Relaxed structures: Ag2SO4

Biaxial strain was applied to Ag2SO4 in the (100) plane. Positive strain is tensile. The atoms and the rest of the lattice relaxed, so that the only stress is the imposed one.

Ag2SO4 (Fddd), -1% biaxial strain in the (100) plane, relaxed in r2SCAN (VASP):
{"group": "Fddd", "origin": 2, "cell": {"a": 5.648, "b": 10.864, "c": 12.391}, "sites": [["Ag", "16f", 0.125, 0.3225, 0.625], ["O", "32h", 0.0245, 0.2949, 0.444], ["S", "8a", 0.125, 0.125, 0.125]]}

Ag2SO4 (Fddd), -1% biaxial strain in the (100) plane, relaxed in PBEsol (VASP):
{"group": "Fddd", "origin": 2, "cell": {"a": 5.546, "b": 11.206, "c": 12.1}, "sites": [["Ag", "16f", 0.125, 0.329, 0.625], ["O", "32h", 0.0278, 0.2965, 0.4461], ["S", "8a", 0.125, 0.125, 0.125]]}

Ag2SO4 (Fddd), -2% biaxial strain in the (100) plane, relaxed in r2SCAN (VASP):
{"group": "Fddd", "origin": 2, "cell": {"a": 5.748, "b": 10.754, "c": 12.266}, "sites": [["Ag", "16f", 0.125, 0.3208, 0.625], ["O", "32h", 0.022, 0.294, 0.4444], ["S", "8a", 0.125, 0.125, 0.125]]}

Ag2SO4 (Fddd), -2% biaxial strain in the (100) plane, relaxed in PBEsol (VASP):
{"group": "Fddd", "origin": 2, "cell": {"a": 5.647, "b": 11.093, "c": 11.977}, "sites": [["Ag", "16f", 0.125, 0.3292, 0.625], ["O", "32h", 0.0251, 0.2955, 0.4465], ["S", "8a", 0.125, 0.125, 0.125]]}

Ag2SO4 (Fddd), -3% biaxial strain in the (100) plane, relaxed in r2SCAN (VASP):
{"group": "Fddd", "origin": 2, "cell": {"a": 5.86, "b": 10.644, "c": 12.14}, "sites": [["Ag", "16f", 0.125, 0.3184, 0.625], ["O", "32h", 0.0193, 0.2929, 0.4448], ["S", "8a", 0.125, 0.125, 0.125]]}

Ag2SO4 (Fddd), -3% biaxial strain in the (100) plane, relaxed in PBEsol (VASP):
{"group": "Fddd", "origin": 2, "cell": {"a": 5.761, "b": 10.98, "c": 11.855}, "sites": [["Ag", "16f", 0.125, 0.3284, 0.625], ["O", "32h", 0.0223, 0.2944, 0.4469], ["S", "8a", 0.125, 0.125, 0.125]]}

Ag2SO4 (Fddd), -3% biaxial strain in the (100) plane, other dimensions held, relaxed in r2SCAN (VASP):
{"group": "Fddd", "origin": 2, "cell": {"a": 5.56, "b": 10.644, "c": 12.14}, "sites": [["Ag", "16f", 0.125, 0.3227, 0.625], ["O", "32h", 0.026, 0.2934, 0.445], ["S", "8a", 0.125, 0.125, 0.125]]}

Ag2SO4 (Fddd), -3% biaxial strain in the (100) plane, other dimensions held, relaxed in PBEsol (VASP):
{"group": "Fddd", "origin": 2, "cell": {"a": 5.455, "b": 10.98, "c": 11.855}, "sites": [["Ag", "16f", 0.125, 0.3304, 0.625], ["O", "32h", 0.0297, 0.2947, 0.4469], ["S", "8a", 0.125, 0.125, 0.125]]}
